Computed properties of GaAs3Sb4Se4Te8 (Pm)

GaAs3Sb4Se4Te8 was modelled from InSbSeTe2 (R3m; itself made from Sb2Te3 by substitution) by replacing 25% of the In by Ga in an ordered pattern, then replacing In by As.

Method
The geometry is from rev-vdW-DF2 (VASP, 450 eV cutoff) under symmetry constraints. Values from the machine-learned potential PET-OMAD-S+D3(BJ) and vdW-DF2 (VASP) follow a separate relaxation.

Computing times, on virtual CPUs of a shared Intel Xeon server
Method | k-points | One run
rev-vdW-DF2 (VASP) | 5×3×1 | 6.1 min on 2 CPUs
vdW-DF2 (VASP) | 5×3×1 | 4.7 min on 2 CPUs
HSE06+D3(BJ) (VASP) | 4×2×1 | 8.9 min on 16 CPUs
PET-OMAD-S+D3(BJ) | n/a | under 1 s on 1 CPU
One run is the wall time to compute the 20-atom cell from scratch, at fixed geometry with those k-points, plus any analysis of its bands, orbitals and charges, which differs between methods. Semilocal runs correct the energies, forces and stresses of HSE06+D3(BJ) (VASP) for a coarse k-mesh, and a single run's time leaves them out.

vdW-DF2 is the second nonlocal van der Waals functional, made for molecules.

Structure
The crystal is monoclinic (Pm). Its primitive cell in fractional coordinates:
a, b, c = 4.109, 7.109, 19.648 Å; α, β, γ = 97.59°, 90°, 90°
Se 0 0.8933 0.6891
Se 0.5 0.3893 0.686
Se 0 0.9921 0.9889
Se 0.5 0.4943 0.9888
Ga 0 0.8192 0.4024
As 0.5 0.3097 0.4065
As 0 0.2995 0.9036
As 0.5 0.7999 0.9033
Sb 0 0.6933 0.0809
Sb 0.5 0.1945 0.0824
Sb 0 0.2048 0.6046
Sb 0.5 0.7025 0.6092
Te 0.5 0.1024 0.8233
Te 0 0.6007 0.8224
Te 0 0.1159 0.3243
Te 0.5 0.6138 0.3309
Te 0.5 0.8928 0.175
Te 0 0.3949 0.1753
Te 0.5 0.9875 0.4994
Te 0 0.4995 0.5038

Properties
Formation energy (eV/atom): rev-vdW-DF2 gives −0.136, PET-OMAD-S+D3(BJ) gives −0.139, vdW-DF2 gives −0.106
Volume per atom (Å³): rev-vdW-DF2 gives 28.45, PET-OMAD-S+D3(BJ) gives 25.74, vdW-DF2 gives 33.21
Bulk modulus (GPa): PET-OMAD-S+D3(BJ) gives 55

It has no band gap in rev-vdW-DF2.

Stability
At 0 K, PET-OMAD-S+D3(BJ) finds no imaginary vibration in a supercell of 80 atoms.